Orthorhombic FeCo2Ru5 from first principles

FeCo2Ru5 was modelled from Co3Ni5 (Cmmm) by replacing 33.3% of the Co by Fe in an ordered pattern, then replacing Ni by Ru.

How was it computed?
We optimised the atoms and lattice with plane-wave PBEsol, keeping the symmetry. For comparison we relaxed it with the machine-learned potential SevenNet-0 and r2SCAN.

Computing times, on virtual CPUs of a shared AMD EPYC server
Method | k-points | One run
PBEsol | 8×8×12 | 2.5 min on 1 CPU
r2SCAN | 8×8×12 | 78 s on 2 CPUs
SevenNet-0 | n/a | under 1 s on 1 CPU
PBEsol+DMFT (w2dynamics) | 10×8×8 | not given
One run is the wall time to compute the 8-atom cell from scratch, at fixed geometry with those k-points, plus any analysis of its bands, orbitals and charges, which differs between methods. DMFT's k-points and times are for primitive cells, which can have fewer atoms, and one run covers its bands and all the iterations of its loop.

Bulk FeCo2Ru5 was computed with parallel spins. At its relaxed geometry under PBEsol, the lower of two antiparallel starts ends about 35 meV per magnetic atom lower, so the moment, gap and stability given are not the ground state's.

Where are the atoms?
The crystal is orthorhombic (Cmmm). Its primitive cell in POSCAR format:
FeCo2Ru5
1.0
3.6726 -3.6388 0
3.6726 3.6388 0
0 0 3.6586
Fe Co Ru
1 2 5
Direct
0 0 0
0.2508 0.2508 0.5
0.7492 0.7492 0.5
0.5 0.5 0
0 0.5 0
0.5 0 0
0.7575 0.2425 0.5
0.2425 0.7575 0.5

What is known of its stability?
At 0 K, SevenNet-0 finds it unstable, with imaginary vibration at the zone centre (down to 46i cm⁻¹). In PBEsol it is unstable against its elements.

What does the calculation predict?
Formation energy (eV/atom): PBEsol gives 0.141, SevenNet-0 gives 0.102
Spin moment per atom (μB): PBEsol gives 0.16, r2SCAN gives 0.56
Volume per atom (Å³): PBEsol gives 12.22, SevenNet-0 gives 12.74
Bulk modulus (GPa): SevenNet-0 gives 264

It has no band gap in PBEsol, and the states at the Fermi level are mainly Ru d and Co d. The hybrid HSE06 in a DFT program has no result, as its electronic state failed the program's own checks. The hybrid HISS in a DFT program has no result, as its electronic state failed the program's own checks. Dynamical mean-field theory (PBEsol+DMFT in w2dynamics; U = 7.3 eV and J = 0.88 eV on Co d; U = 6.6 eV and J = 0.82 eV on Fe d; U = 4.7 eV and J = 0.62 eV on Ru d) describes the paramagnet at 600 K. Such results depend on U and J. The paramagnet is a metal whose quasiparticles are damped, so its mass enhancement is rough. It has a mass enhancement of 1.7 and unscreened d moments of up to 1.2 μB.